Relaxed structures: Fe3Ir8

Shear strain was applied to Fe3Ir8 between [001] and [010]. The strain is the decrease of the right angle between them, in hundredths of a radian. Indices refer to the conventional cell of the ordered crystal (C2/m). On the cubic axes of the simpler crystal in which Fe and Ir aren't told apart, [001] is of the type <510> and [010] is of the type <100>. Only the atoms relaxed in the strained cells.

Fe3Ir8 (C2/m), spin-polarized, relaxed in r2SCAN (doubtful):
{"group": "C2/m", "cell": {"a": 8.492, "b": 3.796, "c": 9.724, "beta": 105.36}, "sites": [["Fe", "2a", 0, 0, 0], ["Fe", "4i", 0.0898, 0, 0.6357], ["Ir", "4i", 0.046, 0.5, 0.8184], ["Ir", "4i", 0.1368, 0.5, 0.4546], ["Ir", "4i", 0.1815, 0, 0.2726], ["Ir", "4i", 0.2274, 0.5, 0.0926]]}

Fe3Ir8 (C2/m), +1.12% shear strain between [001] and [010], spin-polarized, relaxed in PBEsol:
{"group": "P-1", "cell": {"a": 3.755, "b": 4.596, "c": 9.591, "alpha": 94.9, "beta": 100.71, "gamma": 113.94}, "sites": [["Fe", "1a", 0, 0, 0], ["Fe", "2i", 0.4548, 0.5432, 0.366], ["Ir", "2i", 0.0909, 0.9101, 0.2731], ["Ir", "2i", 0.1803, 0.8139, 0.5442], ["Ir", "2i", 0.2722, 0.7265, 0.8181], ["Ir", "2i", 0.3655, 0.6381, 0.0923]]}

Fe3Ir8 (C2/m), +1.12% shear strain between [001] and [010], spin-polarized, relaxed in r2SCAN (doubtful):
{"group": "P-1", "cell": {"a": 3.796, "b": 4.646, "c": 9.692, "alpha": 94.71, "beta": 100.71, "gamma": 113.95}, "sites": [["Fe", "1a", 0, 0, 0], ["Fe", "2i", 0.4536, 0.5439, 0.3643], ["Ir", "2i", 0.0903, 0.9097, 0.2726], ["Ir", "2i", 0.1834, 0.819, 0.5454], ["Ir", "2i", 0.2727, 0.7264, 0.8184], ["Ir", "2i", 0.3655, 0.6378, 0.0926]]}

Fe3Ir8 (C2/m), +2.25% shear strain between [001] and [010], spin-polarized, relaxed in PBEsol:
{"group": "P-1", "cell": {"a": 3.755, "b": 4.591, "c": 9.573, "alpha": 95.18, "beta": 100.14, "gamma": 113.8}, "sites": [["Fe", "1a", 0, 0, 0], ["Fe", "2i", 0.4549, 0.5432, 0.366], ["Ir", "2i", 0.0902, 0.9101, 0.2731], ["Ir", "2i", 0.1816, 0.8139, 0.5442], ["Ir", "2i", 0.2722, 0.7265, 0.8182], ["Ir", "2i", 0.3658, 0.6381, 0.0923]]}

Fe3Ir8 (C2/m), +2.25% shear strain between [001] and [010], spin-polarized, relaxed in r2SCAN (doubtful):
{"group": "P-1", "cell": {"a": 3.796, "b": 4.64, "c": 9.673, "alpha": 94.99, "beta": 100.15, "gamma": 113.8}, "sites": [["Fe", "1a", 0, 0, 0], ["Fe", "2i", 0.4531, 0.5438, 0.3643], ["Ir", "2i", 0.0894, 0.9097, 0.2726], ["Ir", "2i", 0.1845, 0.8189, 0.5454], ["Ir", "2i", 0.2731, 0.7265, 0.8185], ["Ir", "2i", 0.3658, 0.6378, 0.0926]]}

Fe3Ir8 (C2/m), +3.38% shear strain between [001] and [010], spin-polarized, relaxed in PBEsol:
{"group": "P-1", "cell": {"a": 3.755, "b": 4.586, "c": 9.555, "alpha": 95.46, "beta": 99.58, "gamma": 113.66}, "sites": [["Fe", "1a", 0, 0, 0], ["Fe", "2i", 0.4549, 0.5431, 0.3659], ["Ir", "2i", 0.0895, 0.9101, 0.273], ["Ir", "2i", 0.1827, 0.8138, 0.5442], ["Ir", "2i", 0.2721, 0.7265, 0.8182], ["Ir", "2i", 0.3662, 0.6381, 0.0924]]}

Fe3Ir8 (C2/m), +3.38% shear strain between [001] and [010], spin-polarized, relaxed in r2SCAN (doubtful):
{"group": "P-1", "cell": {"a": 3.797, "b": 4.635, "c": 9.655, "alpha": 95.27, "beta": 99.58, "gamma": 113.66}, "sites": [["Fe", "1a", 0, 0, 0], ["Fe", "2i", 0.4525, 0.5437, 0.3643], ["Ir", "2i", 0.0885, 0.9096, 0.2726], ["Ir", "2i", 0.1856, 0.8187, 0.5454], ["Ir", "2i", 0.2734, 0.7265, 0.8185], ["Ir", "2i", 0.3661, 0.6378, 0.0927]]}
